Relaxed structures: TiMoCu2

In TiMoCu2, every Mo atom was replaced by Nb or W. Each began in the structure of TiMoCu2, and the atoms and the lattice relaxed within its symmetry.

TiMoCu2 (P4mm), unstable to distortion according to a learned potential, relaxed in r2SCAN (VASP):
{"group": "P4mm", "cell": {"a": 3.159, "c": 5.583}, "sites": [["Cu", "1a", 0, 0, 0.8874], ["Cu", "1b", 0.5, 0.5, 0.1091], ["Mo", "1b", 0.5, 0.5, 0.6346], ["Ti", "1a", 0, 0, 0.3688]]}

TiNbCu2 (P4mm), relaxed in PBEsol (GPAW):
{"group": "P4mm", "cell": {"a": 3.114, "c": 5.906}, "sites": [["Cu", "1a", 0, 0, 0.899], ["Cu", "1b", 0.5, 0.5, 0.1096], ["Nb", "1b", 0.5, 0.5, 0.6449], ["Ti", "1a", 0, 0, 0.3465]]}

TiWCu2 (P4mm), unstable to distortion according to a learned potential, relaxed in r2SCAN (VASP):
{"group": "P4mm", "cell": {"a": 3.143, "c": 5.64}, "sites": [["Cu", "1a", 0, 0, 0.8888], ["Cu", "1b", 0.5, 0.5, 0.1087], ["Ti", "1a", 0, 0, 0.3649], ["W", "1b", 0.5, 0.5, 0.6377]]}

TiWCu2 (P4mm), unstable to distortion according to a learned potential, relaxed in PBEsol (GPAW):
{"group": "P4mm", "cell": {"a": 3.135, "c": 5.588}, "sites": [["Cu", "1a", 0, 0, 0.8883], ["Cu", "1b", 0.5, 0.5, 0.1095], ["Ti", "1a", 0, 0, 0.366], ["W", "1b", 0.5, 0.5, 0.6361]]}

TiNbCu2 (P4mm), held on the lattice of TiMoCu2, relaxed in r2SCAN (VASP):
{"group": "P4mm", "cell": {"a": 3.16, "c": 5.583}, "sites": [["Cu", "1a", 0, 0, 0.8946], ["Cu", "1b", 0.5, 0.5, 0.1131], ["Nb", "1b", 0.5, 0.5, 0.6446], ["Ti", "1a", 0, 0, 0.3477]]}

TiNbCu2 (P4mm), held on the lattice of TiMoCu2, relaxed in PBEsol (GPAW):
{"group": "P4mm", "cell": {"a": 3.146, "c": 5.537}, "sites": [["Cu", "1a", 0, 0, 0.8932], ["Cu", "1b", 0.5, 0.5, 0.1139], ["Nb", "1b", 0.5, 0.5, 0.643], ["Ti", "1a", 0, 0, 0.3499]]}
